Relaxed structures: In2SeCl4

In In2SeCl4, a fraction x of the Cl atoms was replaced by Br. Every composition used one cell of 7 atoms with 4 of these sites, and the atoms and the lattice relaxed.

In2SeCl4 (I4/mmm), relaxed in LDA (GPAW):
{"group": "I4/mmm", "cell": {"a": 6.9, "c": 7.923}, "sites": [["Cl", "8h", 0.2491, 0.2491, 0], ["In", "4d", 0, 0.5, 0.25], ["Se", "2a", 0, 0, 0]]}

In2SeCl4 (I4/mmm), relaxed in r2SCAN+SOC (our DFT code):
{"group": "I4/mmm", "cell": {"a": 7.21, "c": 8.356}, "sites": [["Cl", "8h", 0.2417, 0.2417, 0], ["In", "4d", 0, 0.5, 0.25], ["Se", "2a", 0, 0, 0]]}

In2SeCl4 (I4/mmm), relaxed in SCAN+rVV10 (VASP):
{"group": "I4/mmm", "cell": {"a": 7.149, "c": 8.226}, "sites": [["Cl", "8h", 0.2429, 0.2429, 0], ["In", "4d", 0, 0.5, 0.25], ["Se", "2a", 0, 0, 0]]}

In2SeCl4 (I4/mmm), relaxed in B1WC (VASP):
{"group": "I4/mmm", "cell": {"a": 7.127, "c": 8.164}, "sites": [["Cl", "8h", 0.2412, 0.2412, 0], ["In", "4d", 0, 0.5, 0.25], ["Se", "2a", 0, 0, 0]]}

In2SeBrCl3 (Fmm2), relaxed in PBEsol (our DFT code):
{"group": "Fmm2", "cell": {"a": 8.186, "b": 10.346, "c": 9.987}, "sites": [["Br", "4a", 0, 0, 0.258], ["Cl", "4a", 0, 0, 0.7533], ["Cl", "8c", 0, 0.2364, 0.9975], ["In", "8b", 0.25, 0.25, 0.248], ["Se", "4a", 0, 0, 0.9978]]}

In2SeBrCl3 (Fmm2), relaxed in r2SCAN (our DFT code):
{"group": "Fmm2", "cell": {"a": 8.402, "b": 10.545, "c": 10.107}, "sites": [["Br", "4a", 0, 0, 0.2566], ["Cl", "4a", 0, 0, 0.7541], ["Cl", "8c", 0, 0.2336, 0.9971], ["In", "8b", 0.25, 0.25, 0.2489], ["Se", "4a", 0, 0, 0.9973]]}

In2SeBrCl3 (Fmm2), relaxed in SCAN+rVV10 (VASP):
{"group": "Fmm2", "cell": {"a": 8.337, "b": 10.365, "c": 9.918}, "sites": [["Br", "4a", 0, 0, 0.261], ["Cl", "4a", 0, 0, 0.75], ["Cl", "8c", 0, 0.2371, 0.9988], ["In", "8b", 0.25, 0.25, 0.2467], ["Se", "4a", 0, 0, 0.998]]}

In2SeBr2Cl2 (Fmmm), relaxed in PBEsol (our DFT code):
{"group": "Fmmm", "cell": {"a": 8.235, "b": 9.926, "c": 10.562}, "sites": [["Br", "8h", 0, 0.2385, 0.5], ["Cl", "8i", 0, 0, 0.2316], ["In", "8f", 0.25, 0.25, 0.25], ["Se", "4a", 0, 0, 0]]}

In2SeBr2Cl2 (Fmmm), relaxed in r2SCAN (our DFT code):
{"group": "Fmmm", "cell": {"a": 8.464, "b": 10.012, "c": 10.799}, "sites": [["Br", "8h", 0, 0.2386, 0.5], ["Cl", "8i", 0, 0, 0.2282], ["In", "8f", 0.25, 0.25, 0.25], ["Se", "4a", 0, 0, 0]]}

In2SeBr2Cl2 (Fmmm), relaxed in LDA (GPAW):
{"group": "Fmmm", "cell": {"a": 8.003, "b": 9.605, "c": 10.342}, "sites": [["Br", "8h", 0, 0.2309, 0.5], ["Cl", "8i", 0, 0, 0.235], ["In", "8f", 0.25, 0.25, 0.25], ["Se", "4a", 0, 0, 0]]}

In2SeBr2Cl2 (Fmmm), relaxed in r2SCAN+SOC (our DFT code):
{"group": "Fmmm", "cell": {"a": 8.457, "b": 10.014, "c": 10.801}, "sites": [["Br", "8h", 0, 0.2385, 0.5], ["Cl", "8i", 0, 0, 0.2282], ["In", "8f", 0.25, 0.25, 0.25], ["Se", "4a", 0, 0, 0]]}

In2SeBr2Cl2 (Fmmm), relaxed in SCAN+rVV10 (VASP):
{"group": "Fmmm", "cell": {"a": 8.415, "b": 9.8, "c": 10.693}, "sites": [["Br", "8h", 0, 0.2334, 0.5], ["Cl", "8i", 0, 0, 0.2296], ["In", "8f", 0.25, 0.25, 0.25], ["Se", "4a", 0, 0, 0]]}

In2SeBr2Cl2 (Fmmm), relaxed in B1WC (VASP):
{"group": "Fmmm", "cell": {"a": 8.25, "b": 9.976, "c": 10.586}, "sites": [["Br", "8h", 0, 0.2412, 0.5], ["Cl", "8i", 0, 0, 0.2297], ["In", "8f", 0.25, 0.25, 0.25], ["Se", "4a", 0, 0, 0]]}

In2SeBr3Cl (Fmm2), relaxed in HSE06 (our DFT code):
{"group": "Fmm2", "cell": {"a": 8.686, "b": 10.559, "c": 10.822}, "sites": [["Br", "4a", 0, 0, 0.2375], ["Br", "8c", 0, 0.2459, 0.9972], ["Cl", "4a", 0, 0, 0.7718], ["In", "8b", 0.25, 0.25, 0.2499], ["Se", "4a", 0, 0, 0.9965]]}

In2SeBr3Cl (Fmm2), relaxed in PBEsol (our DFT code):
{"group": "Fmm2", "cell": {"a": 8.274, "b": 10.255, "c": 10.521}, "sites": [["Br", "4a", 0, 0, 0.2439], ["Br", "8c", 0, 0.2469, 0.4982], ["Cl", "4a", 0, 0, 0.7648], ["In", "8b", 0.25, 0.25, 0.2488], ["Se", "4a", 0, 0, 0.9973]]}

In2SeBr3Cl (Fmm2), relaxed in r2SCAN (our DFT code):
{"group": "Fmm2", "cell": {"a": 8.5, "b": 10.406, "c": 10.743}, "sites": [["Br", "4a", 0, 0, 0.2402], ["Br", "8c", 0, 0.2486, 0.4978], ["Cl", "4a", 0, 0, 0.7675], ["In", "8b", 0.25, 0.25, 0.2499], ["Se", "4a", 0, 0, 0.9969]]}

In2SeBr3Cl (Fmm2), relaxed in SCAN+rVV10 (VASP):
{"group": "Fmm2", "cell": {"a": 8.391, "b": 10.262, "c": 10.61}, "sites": [["Br", "4a", 0, 0, 0.2422], ["Br", "8c", 0, 0.2456, 0.4979], ["Cl", "4a", 0, 0, 0.765], ["In", "8b", 0.25, 0.25, 0.2501], ["Se", "4a", 0, 0, 0.9968]]}

In2SeBr4 (I4/mmm), relaxed in LDA (GPAW):
{"group": "I4/mmm", "cell": {"a": 7.249, "c": 8.078}, "sites": [["Br", "8h", 0.248, 0.248, 0.5], ["In", "4d", 0, 0.5, 0.25], ["Se", "2a", 0, 0, 0]]}

In2SeBr4 (I4/mmm), relaxed in r2SCAN+SOC (our DFT code):
{"group": "I4/mmm", "cell": {"a": 7.559, "c": 8.545}, "sites": [["Br", "8h", 0.2449, 0.2449, 0], ["In", "4d", 0, 0.5, 0.25], ["Se", "2a", 0, 0, 0]]}

In2SeBr4 (I4/mmm), relaxed in SCAN+rVV10 (VASP):
{"group": "I4/mmm", "cell": {"a": 7.439, "c": 8.45}, "sites": [["Br", "8h", 0.2483, 0.2483, 0], ["In", "4d", 0, 0.5, 0.25], ["Se", "2a", 0, 0, 0]]}

In2SeBr4 (I4/mmm), relaxed in B1WC (VASP):
{"group": "I4/mmm", "cell": {"a": 7.436, "c": 8.343}, "sites": [["Br", "8h", 0.2454, 0.2454, 0], ["In", "4d", 0, 0.5, 0.25], ["Se", "2a", 0, 0, 0]]}
